Relaxed structures: NiAs2

Biaxial strain was applied to NiAs2 in the (001) plane. Positive strain is tensile. The atoms and the rest of the lattice relaxed, so that the only stress is the imposed one.

NiAs2 (Pnnm), +0.8% biaxial strain in the (001) plane, relaxed in PBEsol (Quantum ESPRESSO):
{"group": "Pnnm", "cell": {"a": 4.772, "b": 5.806, "c": 3.505}, "sites": [["As", "4g", 0.2043, 0.3675, 0], ["Ni", "2a", 0, 0, 0]]}

NiAs2 (Pnnm), +1.6% biaxial strain in the (001) plane, relaxed in PBEsol (Quantum ESPRESSO):
{"group": "Pnnm", "cell": {"a": 4.81, "b": 5.852, "c": 3.474}, "sites": [["As", "4g", 0.2024, 0.3673, 0], ["Ni", "2a", 0, 0, 0]]}

NiAs2 (Pnnm), +2.4% biaxial strain in the (001) plane, relaxed in PBEsol (Quantum ESPRESSO):
{"group": "Pnnm", "cell": {"a": 4.848, "b": 5.898, "c": 3.445}, "sites": [["As", "4g", 0.2005, 0.3671, 0], ["Ni", "2a", 0, 0, 0]]}

NiAs2 (Pnnm), +2.4% biaxial strain in the (001) plane, other dimensions held, relaxed in PBEsol (Quantum ESPRESSO):
{"group": "Pnnm", "cell": {"a": 4.848, "b": 5.898, "c": 3.534}, "sites": [["As", "4g", 0.2034, 0.3681, 0], ["Ni", "2a", 0, 0, 0]]}
